Monoclinic La5YBi2Te4 from first principles

La5YBi2Te4 was derived from Y3BiTe2 (Immm) by replacing 83.3% of the Y by La in an ordered pattern.

How was it computed?
We optimised the atoms and lattice with plane-wave r2SCAN, keeping the symmetry. For comparison we relaxed it with the hybrid HISS, PBEsol and the machine-learned potential PET-OMAD-S.

Computing times, on virtual CPUs of a shared AMD EPYC server
Method | k-points | One run
r2SCAN | 5×5×5 | 2.4 min on 2 CPUs
PBEsol | 5×5×5 | 2.9 min on 1 CPU
HISS | 5×5×5 | 1.7 min on 12 CPUs
PET-OMAD-S | n/a | under 1 s on 1 CPU
One run is the wall time to compute the 12-atom cell from scratch, at fixed geometry with those k-points, plus any analysis of its bands, orbitals and charges, which differs between methods.

HISS tends to make a metal's bands too wide and its moments too large, so a GGA is often nearer to measurement. HISS is a doubly range-separated hybrid on PBE, with exact exchange only at middle range. The density of states is a broadened average over interpolated bands, and can be 20% or more from the value at the Fermi level itself.

Where are the atoms?
The crystal is monoclinic (C2). Its primitive cell in fractional coordinates:
a, b, c = 7.951, 7.951, 7.964 Å; α, β, γ = 99.62°, 80.38°, 60.13°
La 0.9966 0.9966 0
La 0.5015 0.5015 0.5
La 0.3375 0.3375 0
La 0.8329 0.8329 0.5
La 0.6674 0.6674 0
Y 0.1644 0.1644 0.5
Te 0.4079 0.9259 0.7472
Te 0.9259 0.4079 0.2528
Te 0.5703 0.0874 0.2583
Te 0.0874 0.5703 0.7417
Bi 0.7597 0.2484 0.7448
Bi 0.2484 0.7597 0.2552

What is known of its stability?
At 0 K, PBEsol finds no imaginary vibration at the zone centre. Its r2SCAN energy of mixing from Y3BiTe2 and La3BiTe2 in the Immm structure is +5 meV/atom.

What does the calculation predict?
Property | r2SCAN | HISS | PBEsol | PET-OMAD-S
Formation energy (eV/atom) | −1.633 | n/a | −1.403 | −1.265
Volume per atom (Å³) | 34.30 | 33.86 | 32.73 | 32.68
Bulk modulus (GPa) | 56 | n/a | 59 | 60
Density of states within 0.4 eV of E_F (states/eV per atom) | 0.58 | 0.44 | 0.59 | n/a
Shear modulus (GPa) | 28 | n/a | 28 | 14
Debye temperature from elasticity (K) | 207 | n/a | 204 | 146

It has no band gap in r2SCAN. It has none in HISS either.